Relaxed structures: HgZnSeTe

Films of HgZnSeTe with (100) faces were cut to different thicknesses. Each has the bulk's composition, and bare surfaces. Indices refer to the conventional cell of the ordered crystal (Pmn21). The in-plane lattice was held at the bulk's, and all atoms relaxed.

The (100) surface of HgZnSeTe (Pmn21), 4.3 Å film, relaxed in r2SCAN (our DFT code):
8
Lattice="8.7473 0 0 0 6.0754 0 0 0 15.1328" pbc="T T F"
Te 1.242 1.836 6.092
Se 5.353 1.654 6.461
Zn 3.392 2.83 7.206
Hg 7.635 2.792 7.226
Hg 1.112 5.83 7.907
Zn 5.356 5.868 7.927
Se 3.394 4.692 8.672
Te 7.506 4.874 9.041

The (100) surface of HgZnSeTe (Pmn21), 4.3 Å film, relaxed in PBEsol (our DFT code):
8
Lattice="8.6586 0 0 0 6.0392 0 0 0 15.1328" pbc="T T F"
Te 1.228 1.818 6.108
Se 5.296 1.648 6.439
Zn 3.354 2.821 7.219
Hg 7.545 2.772 7.222
Hg 1.113 5.792 7.911
Zn 5.305 5.841 7.914
Se 3.363 4.667 8.694
Te 7.431 4.837 9.025

The (100) surface of HgZnSeTe (Pmn21), 4.3 Å film, relaxed in r2SCAN+SOC (our DFT code):
8
Lattice="8.7256 0 0 0 6.0685 0 0 0 15.1328" pbc="T T F"
Te 1.229 1.829 6.097
Se 5.346 1.656 6.462
Zn 3.38 2.827 7.207
Hg 7.614 2.791 7.227
Hg 1.111 5.826 7.905
Zn 5.346 5.861 7.926
Se 3.38 4.69 8.671
Te 7.496 4.863 9.036

The (100) surface of HgZnSeTe (Pmn21), 4.3 Å film, relaxed in LDA (CP2K):
8
Lattice="8.609 0 0 0 5.9905 0 0 0 15.1328" pbc="T T F"
Te 1.222 1.812 6.107
Se 5.258 1.634 6.437
Hg 7.489 2.743 7.226
Zn 3.333 2.797 7.224
Hg 1.12 5.739 7.907
Zn 5.276 5.792 7.909
Se 3.351 4.629 8.696
Te 7.387 4.807 9.026

The (100) surface of HgZnSeTe (Pmn21), 6.4 Å film, relaxed in r2SCAN (our DFT code):
12
Lattice="8.7473 0 0 0 6.0754 0 0 0 17.2656" pbc="T T F"
Te 1.291 1.622 6.119
Se 5.26 1.477 6.501
Hg 7.58 2.656 6.853
Zn 3.385 2.865 7.035
Zn 5.304 0.248 8.633
Hg 1.181 0.334 8.633
Se 3.382 4.666 8.633
Te 7.529 4.849 8.633
Zn 3.385 2.865 10.231
Hg 7.58 2.656 10.412
Se 5.26 1.477 10.765
Te 1.291 1.622 11.146

The (100) surface of HgZnSeTe (Pmn21), 6.4 Å film, relaxed in PBEsol (our DFT code):
12
Lattice="8.6586 0 0 0 6.0392 0 0 0 17.2656" pbc="T T F"
Te 1.275 1.601 6.142
Se 5.209 1.464 6.5
Hg 7.503 2.646 6.881
Zn 3.345 2.846 7.057
Hg 1.178 0.31 8.633
Zn 5.252 0.271 8.633
Se 3.351 4.657 8.633
Te 7.452 4.824 8.633
Zn 3.345 2.846 10.208
Hg 7.503 2.646 10.385
Se 5.209 1.464 10.766
Te 1.275 1.601 11.124

The (100) surface of HgZnSeTe (Pmn21), 6.4 Å film, relaxed in r2SCAN+SOC (our DFT code):
12
Lattice="8.7256 0 0 0 6.0685 0 0 0 17.2656" pbc="T T F"
Te 1.279 1.616 6.126
Se 5.254 1.478 6.501
Hg 7.561 2.657 6.865
Zn 3.375 2.861 7.035
Zn 5.292 0.25 8.633
Hg 1.18 0.332 8.633
Se 3.371 4.664 8.633
Te 7.518 4.84 8.633
Zn 3.375 2.861 10.23
Hg 7.561 2.657 10.401
Se 5.254 1.478 10.765
Te 1.279 1.616 11.14

The (100) surface of HgZnSeTe (Pmn21), 6.4 Å film, relaxed in LDA (CP2K):
12
Lattice="8.609 0 0 0 5.9905 0 0 0 17.2656" pbc="T T F"
Te 1.27 1.588 6.15
Se 5.175 1.447 6.512
Hg 7.453 2.623 6.905
Zn 3.325 2.825 7.066
Hg 1.192 0.295 8.633
Zn 5.215 0.27 8.633
Se 3.338 4.622 8.633
Te 7.41 4.803 8.633
Zn 3.325 2.825 10.2
Hg 7.453 2.623 10.361
Se 5.175 1.447 10.753
Te 1.27 1.588 11.116
